Relaxed structures: Be3ZnS2Se2

Biaxial strain was applied to Be3ZnS2Se2 in the (0001) plane. Positive strain is tensile. Indices refer to the conventional cell of the ordered crystal (R3m). The atoms and the rest of the lattice relaxed, so that the only stress is the imposed one.

Be3ZnS2Se2 (R3m), relaxed in r2SCAN (our DFT code):
{"group": "R3m", "cell": {"a": 3.636, "c": 35.887}, "sites": [["Be", "3a", 0, 0, 0.2432], ["Be", "3a", 0, 0, 0.4997], ["Be", "3a", 0, 0, 0.7566], ["S", "3a", 0, 0, 0.1848], ["S", "3a", 0, 0, 0.4412], ["Se", "3a", 0, 0, 0.6949], ["Se", "3a", 0, 0, 0.9311], ["Zn", "3a", 0, 0, 0.9984]]}

Be3ZnS2Se2 (R3m), relaxed in TM (VASP):
{"group": "R3m", "cell": {"a": 3.608, "c": 35.787}, "sites": [["Be", "3a", 0, 0, 0.243], ["Be", "3a", 0, 0, 0.5001], ["Be", "3a", 0, 0, 0.7571], ["S", "3a", 0, 0, 0.5586], ["S", "3a", 0, 0, 0.8153], ["Se", "3a", 0, 0, 0.0692], ["Se", "3a", 0, 0, 0.3047], ["Zn", "3a", 0, 0, 0.0021]]}

Be3ZnS2Se2 (R3m), -1.5% biaxial strain in the (0001) plane, relaxed in r2SCAN (our DFT code):
{"group": "R3m", "cell": {"a": 3.582, "c": 36.122}, "sites": [["Be", "3a", 0, 0, 0.2429], ["Be", "3a", 0, 0, 0.4997], ["Be", "3a", 0, 0, 0.7566], ["S", "3a", 0, 0, 0.1849], ["S", "3a", 0, 0, 0.4415], ["Se", "3a", 0, 0, 0.6952], ["Se", "3a", 0, 0, 0.9312], ["Zn", "3a", 0, 0, 0.9979]]}

Be3ZnS2Se2 (R3m), -1.5% biaxial strain in the (0001) plane, relaxed in PBEsol (our DFT code):
{"group": "R3m", "cell": {"a": 3.557, "c": 35.93}, "sites": [["Be", "3a", 0, 0, 0.2431], ["Be", "3a", 0, 0, 0.5003], ["Be", "3a", 0, 0, 0.7572], ["S", "3a", 0, 0, 0.5585], ["S", "3a", 0, 0, 0.8152], ["Se", "3a", 0, 0, 0.0689], ["Se", "3a", 0, 0, 0.3045], ["Zn", "3a", 0, 0, 0.0022]]}

Be3ZnS2Se2 (R3m), -1.5% biaxial strain in the (0001) plane, relaxed in TM (VASP):
{"group": "R3m", "cell": {"a": 3.555, "c": 36.032}, "sites": [["Be", "3a", 0, 0, 0.243], ["Be", "3a", 0, 0, 0.5003], ["Be", "3a", 0, 0, 0.7574], ["S", "3a", 0, 0, 0.5584], ["S", "3a", 0, 0, 0.8152], ["Se", "3a", 0, 0, 0.0691], ["Se", "3a", 0, 0, 0.3042], ["Zn", "3a", 0, 0, 0.0024]]}

Be3ZnS2Se2 (R3m), -3% biaxial strain in the (0001) plane, relaxed in r2SCAN (our DFT code):
{"group": "R3m", "cell": {"a": 3.527, "c": 36.362}, "sites": [["Be", "3a", 0, 0, 0.2434], ["Be", "3a", 0, 0, 0.5005], ["Be", "3a", 0, 0, 0.7573], ["S", "3a", 0, 0, 0.5583], ["S", "3a", 0, 0, 0.815], ["Se", "3a", 0, 0, 0.0686], ["Se", "3a", 0, 0, 0.3044], ["Zn", "3a", 0, 0, 0.0025]]}

Be3ZnS2Se2 (R3m), -3% biaxial strain in the (0001) plane, relaxed in PBEsol (our DFT code):
{"group": "R3m", "cell": {"a": 3.503, "c": 36.189}, "sites": [["Be", "3a", 0, 0, 0.2432], ["Be", "3a", 0, 0, 0.5004], ["Be", "3a", 0, 0, 0.7575], ["S", "3a", 0, 0, 0.5582], ["S", "3a", 0, 0, 0.8151], ["Se", "3a", 0, 0, 0.0688], ["Se", "3a", 0, 0, 0.3041], ["Zn", "3a", 0, 0, 0.0027]]}

Be3ZnS2Se2 (R3m), -3% biaxial strain in the (0001) plane, relaxed in TM (VASP):
{"group": "R3m", "cell": {"a": 3.501, "c": 36.28}, "sites": [["Be", "3a", 0, 0, 0.2431], ["Be", "3a", 0, 0, 0.5006], ["Be", "3a", 0, 0, 0.7578], ["S", "3a", 0, 0, 0.5582], ["S", "3a", 0, 0, 0.8152], ["Se", "3a", 0, 0, 0.0688], ["Se", "3a", 0, 0, 0.3037], ["Zn", "3a", 0, 0, 0.0026]]}

Be3ZnS2Se2 (R3m), -4.5% biaxial strain in the (0001) plane, relaxed in r2SCAN (our DFT code):
{"group": "R3m", "cell": {"a": 3.473, "c": 36.605}, "sites": [["Be", "3a", 0, 0, 0.2435], ["Be", "3a", 0, 0, 0.5006], ["Be", "3a", 0, 0, 0.7576], ["S", "3a", 0, 0, 0.558], ["S", "3a", 0, 0, 0.8148], ["Se", "3a", 0, 0, 0.0685], ["Se", "3a", 0, 0, 0.304], ["Zn", "3a", 0, 0, 0.003]]}

Be3ZnS2Se2 (R3m), -4.5% biaxial strain in the (0001) plane, relaxed in PBEsol (our DFT code):
{"group": "R3m", "cell": {"a": 3.449, "c": 36.45}, "sites": [["Be", "3a", 0, 0, 0.2433], ["Be", "3a", 0, 0, 0.5006], ["Be", "3a", 0, 0, 0.7578], ["S", "3a", 0, 0, 0.5579], ["S", "3a", 0, 0, 0.8149], ["Se", "3a", 0, 0, 0.0686], ["Se", "3a", 0, 0, 0.3037], ["Zn", "3a", 0, 0, 0.0032]]}

Be3ZnS2Se2 (R3m), -4.5% biaxial strain in the (0001) plane, relaxed in TM (VASP):
{"group": "R3m", "cell": {"a": 3.447, "c": 36.557}, "sites": [["Be", "3a", 0, 0, 0.242], ["Be", "3a", 0, 0, 0.4995], ["Be", "3a", 0, 0, 0.7569], ["S", "3a", 0, 0, 0.1853], ["S", "3a", 0, 0, 0.4423], ["Se", "3a", 0, 0, 0.6965], ["Se", "3a", 0, 0, 0.9312], ["Zn", "3a", 0, 0, 0.9963]]}

Be3ZnS2Se2 (R3m), -4.5% biaxial strain in the (0001) plane, other dimensions held, relaxed in r2SCAN (our DFT code):
{"group": "R3m", "cell": {"a": 3.473, "c": 35.889}, "sites": [["Be", "3a", 0, 0, 0.2433], ["Be", "3a", 0, 0, 0.5004], ["Be", "3a", 0, 0, 0.7575], ["S", "3a", 0, 0, 0.5582], ["S", "3a", 0, 0, 0.815], ["Se", "3a", 0, 0, 0.0687], ["Se", "3a", 0, 0, 0.304], ["Zn", "3a", 0, 0, 0.0029]]}

Be3ZnS2Se2 (R3m), -4.5% biaxial strain in the (0001) plane, other dimensions held, relaxed in PBEsol (our DFT code):
{"group": "R3m", "cell": {"a": 3.449, "c": 35.679}, "sites": [["Be", "3a", 0, 0, 0.243], ["Be", "3a", 0, 0, 0.5004], ["Be", "3a", 0, 0, 0.7577], ["S", "3a", 0, 0, 0.5581], ["S", "3a", 0, 0, 0.8151], ["Se", "3a", 0, 0, 0.0689], ["Se", "3a", 0, 0, 0.3037], ["Zn", "3a", 0, 0, 0.0031]]}

Be3ZnS2Se2 (R3m), -4.5% biaxial strain in the (0001) plane, other dimensions held, relaxed in TM (VASP):
{"group": "R3m", "cell": {"a": 3.447, "c": 35.785}, "sites": [["Be", "3a", 0, 0, 0.2421], ["Be", "3a", 0, 0, 0.4995], ["Be", "3a", 0, 0, 0.7571], ["S", "3a", 0, 0, 0.1848], ["S", "3a", 0, 0, 0.442], ["Se", "3a", 0, 0, 0.6966], ["Se", "3a", 0, 0, 0.931], ["Zn", "3a", 0, 0, 0.9968]]}
